Orthorhombic Zr2Si3C5 from first principles

This crystal was modelled from Ti2Si3C5 (Imm2; itself made from SiC by substitution) by replacing Ti by Zr.

How was it computed?
VASP relaxed the cell in PBEsol, with PBE PAW potentials (C, Si, Zr_sv), a 520 eV cutoff, Gaussian smearing of 0.1 eV. A copy was also relaxed with the machine-learned potential PET-OMat-S and r2SCAN (our DFT code).

Computing times, on virtual CPUs of a shared AMD EPYC server
Method | k-points | One run
PBEsol (VASP) | 9×9×9 | not given
r2SCAN (our DFT code) | 9×9×9 | 68 s on 1 CPU
MVS (VASP) | 9×9×9 | not given
HSE06 (our DFT code) | 9×9×9 | 2 min on 8 CPUs
PET-OMat-S | n/a | under 1 s on 1 CPU
One run is the wall time to compute the 10-atom cell from scratch, at fixed geometry with those k-points, plus any analysis of its bands, orbitals and charges, which differs between methods.

The cell's proportions changed by 43% as it relaxed. The formation energy's elemental references include diamond-cubic C. The density of states is a broadened average over interpolated bands, and can be 20% or more from the value at the Fermi level itself.

What does the calculation predict?
Formation energy (eV/atom): PBEsol gives −0.142, PET-OMat-S gives −0.128, r2SCAN gives −0.232
Volume per atom (Å³): PBEsol gives 11.38, PET-OMat-S gives 11.67, r2SCAN gives 11.70
Bulk modulus (GPa): PBEsol gives 198, PET-OMat-S gives 173, r2SCAN gives 147
Density of states at E_F (states/eV per atom): PBEsol gives 0.11, r2SCAN gives 0.11
Shear modulus (GPa): PBEsol gives 116, PET-OMat-S gives 100, r2SCAN gives 86
Debye temperature from elasticity (K): PBEsol gives 726, PET-OMat-S gives 675, r2SCAN gives 628
Highest phonon at Γ (cm⁻¹): PBEsol gives 878, PET-OMat-S gives 867, r2SCAN gives 887

It has no band gap in PBEsol, and the states at the Fermi level are mainly C p and Zr d. It has none in HSE06 either.

What is known of its stability?
At 0 K, PBEsol finds no imaginary vibration at the zone centre.

Where are the atoms?
Orthorhombic, Imm2 (No. 44), with a = 3.270 Å, b = 19.208 Å, c = 3.625 Å
C 2a (0, 0, 0.991), 4d (0, 0.4172, 0.995), 4d (0, 0.1880, 0.119)
Si 2b (0, 1/2, 0.241), 4d (0, 0.0880, 0.240)
Zr 4d (0, 0.3069, 0.156)